Relaxed structures: Ge5Si2C

Biaxial strain was applied to Ge5Si2C in the (0001) plane. Positive strain is tensile. Indices refer to the conventional cell of the ordered crystal (P3m1). The atoms and the rest of the lattice relaxed, so that the only stress is the imposed one.

Ge5Si2C (P3m1), -1% biaxial strain in the (0001) plane, relaxed in LDA (GPAW):
{"group": "P3m1", "cell": {"a": 3.718, "c": 12.407}, "sites": [["C", "1a", 0, 0, 0.5844], ["Ge", "1a", 0, 0, 0.9041], ["Ge", "1b", "1/3", "2/3", 0.1657], ["Ge", "1b", "1/3", "2/3", 0.3606], ["Ge", "1c", "2/3", "1/3", 0.6305], ["Ge", "1c", "2/3", "1/3", 0.8272], ["Si", "1a", 0, 0, 0.0945], ["Si", "1a", 0, 0, 0.433]]}

Ge5Si2C (P3m1), -0.5% biaxial strain in the (0001) plane, relaxed in LDA (GPAW):
{"group": "P3m1", "cell": {"a": 3.736, "c": 12.382}, "sites": [["C", "1a", 0, 0, 0.5844], ["Ge", "1a", 0, 0, 0.9038], ["Ge", "1b", "1/3", "2/3", 0.1653], ["Ge", "1b", "1/3", "2/3", 0.3609], ["Ge", "1c", "2/3", "1/3", 0.6305], ["Ge", "1c", "2/3", "1/3", 0.8277], ["Si", "1a", 0, 0, 0.0947], ["Si", "1a", 0, 0, 0.4327]]}

Ge5Si2C (P3m1), +0.5% biaxial strain in the (0001) plane, relaxed in LDA (GPAW):
{"group": "P3m1", "cell": {"a": 3.774, "c": 12.335}, "sites": [["C", "1a", 0, 0, 0.5843], ["Ge", "1a", 0, 0, 0.9033], ["Ge", "1b", "1/3", "2/3", 0.1645], ["Ge", "1b", "1/3", "2/3", 0.3613], ["Ge", "1c", "2/3", "1/3", 0.6306], ["Ge", "1c", "2/3", "1/3", 0.8287], ["Si", "1a", 0, 0, 0.0952], ["Si", "1a", 0, 0, 0.4321]]}

Ge5Si2C (P3m1), +1% biaxial strain in the (0001) plane, relaxed in LDA (GPAW):
{"group": "P3m1", "cell": {"a": 3.793, "c": 12.312}, "sites": [["C", "1a", 0, 0, 0.5842], ["Ge", "1a", 0, 0, 0.903], ["Ge", "1b", "1/3", "2/3", 0.1642], ["Ge", "1b", "1/3", "2/3", 0.3615], ["Ge", "1c", "2/3", "1/3", 0.6306], ["Ge", "1c", "2/3", "1/3", 0.8291], ["Si", "1a", 0, 0, 0.0954], ["Si", "1a", 0, 0, 0.4318]]}

Ge5Si2C (P3m1), +1% biaxial strain in the (0001) plane, other dimensions held, relaxed in LDA (GPAW):
{"group": "P3m1", "cell": {"a": 3.793, "c": 12.358}, "sites": [["C", "1a", 0, 0, 0.584], ["Ge", "1a", 0, 0, 0.9031], ["Ge", "1b", "1/3", "2/3", 0.1643], ["Ge", "1b", "1/3", "2/3", 0.3615], ["Ge", "1c", "2/3", "1/3", 0.6306], ["Ge", "1c", "2/3", "1/3", 0.829], ["Si", "1a", 0, 0, 0.0954], ["Si", "1a", 0, 0, 0.432]]}
